Relaxed structures: TiW2NbC4

Hydrostatic pressure was applied to TiW2NbC4. The atoms and the lattice relaxed at each pressure.

TiW2NbC4 (Pmm2), relaxed in r2SCAN (VASP):
{"group": "Pmm2", "cell": {"a": 2.972, "b": 5.632, "c": 5.182}, "sites": [["C", "2g", 0, 0.2484, 0.6764], ["C", "2h", 0.5, 0.2548, 0.1549], ["Nb", "1c", 0.5, 0, 0.495], ["Ti", "1d", 0.5, 0.5, 0.5207], ["W", "1a", 0, 0, 0.9964], ["W", "1b", 0, 0.5, 0.992]]}

TiW2NbC4 (Pmm2), relaxed in LAK (VASP):
{"group": "Pmm2", "cell": {"a": 2.994, "b": 5.662, "c": 5.222}, "sites": [["C", "2g", 0, 0.2498, 0.6786], ["C", "2h", 0.5, 0.2553, 0.1528], ["Nb", "1c", 0.5, 0, 0.4947], ["Ti", "1d", 0.5, 0.5, 0.5217], ["W", "1a", 0, 0, 0.9963], ["W", "1b", 0, 0.5, 0.9912]]}

TiW2NbC4 (Pmm2), at 5 GPa, relaxed in r2SCAN (VASP):
{"group": "Pmm2", "cell": {"a": 2.955, "b": 5.61, "c": 5.148}, "sites": [["C", "2g", 0, 0.2488, 0.6759], ["C", "2h", 0.5, 0.2549, 0.1557], ["Nb", "1c", 0.5, 0, 0.4955], ["Ti", "1d", 0.5, 0.5, 0.5189], ["W", "1a", 0, 0, 0.9965], ["W", "1b", 0, 0.5, 0.9925]]}

TiW2NbC4 (Pmm2), at 5 GPa, relaxed in PBEsol (GPAW):
{"group": "Pmm2", "cell": {"a": 2.929, "b": 5.593, "c": 5.097}, "sites": [["C", "2g", 0, 0.2494, 0.6763], ["C", "2h", 0.5, 0.2538, 0.1565], ["Nb", "1c", 0.5, 0, 0.4982], ["Ti", "1d", 0.5, 0.5, 0.5108], ["W", "1a", 0, 0, 0.997], ["W", "1b", 0, 0.5, 0.995]]}

TiW2NbC4 (Pmm2), at 5 GPa, relaxed in LAK (VASP):
{"group": "Pmm2", "cell": {"a": 2.977, "b": 5.639, "c": 5.189}, "sites": [["C", "2g", 0, 0.2501, 0.678], ["C", "2h", 0.5, 0.2554, 0.1536], ["Nb", "1c", 0.5, 0, 0.4951], ["Ti", "1d", 0.5, 0.5, 0.5202], ["W", "1a", 0, 0, 0.9964], ["W", "1b", 0, 0.5, 0.9917]]}

TiW2NbC4 (Pmm2), at 10 GPa, relaxed in r2SCAN (VASP):
{"group": "Pmm2", "cell": {"a": 2.939, "b": 5.589, "c": 5.118}, "sites": [["C", "2g", 0, 0.2493, 0.6754], ["C", "2h", 0.5, 0.2549, 0.1564], ["Nb", "1c", 0.5, 0, 0.496], ["Ti", "1d", 0.5, 0.5, 0.5174], ["W", "1a", 0, 0, 0.9967], ["W", "1b", 0, 0.5, 0.993]]}

TiW2NbC4 (Pmm2), at 10 GPa, relaxed in PBEsol (GPAW):
{"group": "Pmm2", "cell": {"a": 2.914, "b": 5.573, "c": 5.069}, "sites": [["C", "2g", 0, 0.2498, 0.6759], ["C", "2h", 0.5, 0.2538, 0.1572], ["Nb", "1c", 0.5, 0, 0.4984], ["Ti", "1d", 0.5, 0.5, 0.5098], ["W", "1a", 0, 0, 0.9971], ["W", "1b", 0, 0.5, 0.9953]]}

TiW2NbC4 (Pmm2), at 10 GPa, relaxed in LAK (VASP):
{"group": "Pmm2", "cell": {"a": 2.961, "b": 5.618, "c": 5.16}, "sites": [["C", "2g", 0, 0.2505, 0.6775], ["C", "2h", 0.5, 0.2554, 0.1542], ["Nb", "1c", 0.5, 0, 0.4953], ["Ti", "1d", 0.5, 0.5, 0.5191], ["W", "1a", 0, 0, 0.9964], ["W", "1b", 0, 0.5, 0.9923]]}

TiW2NbC4 (Pmm2), at 15 GPa, relaxed in r2SCAN (VASP):
{"group": "Pmm2", "cell": {"a": 2.924, "b": 5.57, "c": 5.09}, "sites": [["C", "2g", 0, 0.2497, 0.6749], ["C", "2h", 0.5, 0.2549, 0.1571], ["Nb", "1c", 0.5, 0, 0.4964], ["Ti", "1d", 0.5, 0.5, 0.5161], ["W", "1a", 0, 0, 0.9968], ["W", "1b", 0, 0.5, 0.9934]]}

TiW2NbC4 (Pmm2), at 15 GPa, relaxed in PBEsol (GPAW):
{"group": "Pmm2", "cell": {"a": 2.899, "b": 5.554, "c": 5.043}, "sites": [["C", "2g", 0, 0.2502, 0.6754], ["C", "2h", 0.5, 0.2537, 0.1578], ["Nb", "1c", 0.5, 0, 0.4986], ["Ti", "1d", 0.5, 0.5, 0.5089], ["W", "1a", 0, 0, 0.9972], ["W", "1b", 0, 0.5, 0.9955]]}

TiW2NbC4 (Pmm2), at 15 GPa, relaxed in LAK (VASP):
{"group": "Pmm2", "cell": {"a": 2.946, "b": 5.599, "c": 5.13}, "sites": [["C", "2g", 0, 0.2507, 0.677], ["C", "2h", 0.5, 0.2555, 0.1548], ["Nb", "1c", 0.5, 0, 0.4956], ["Ti", "1d", 0.5, 0.5, 0.5182], ["W", "1a", 0, 0, 0.9965], ["W", "1b", 0, 0.5, 0.9928]]}
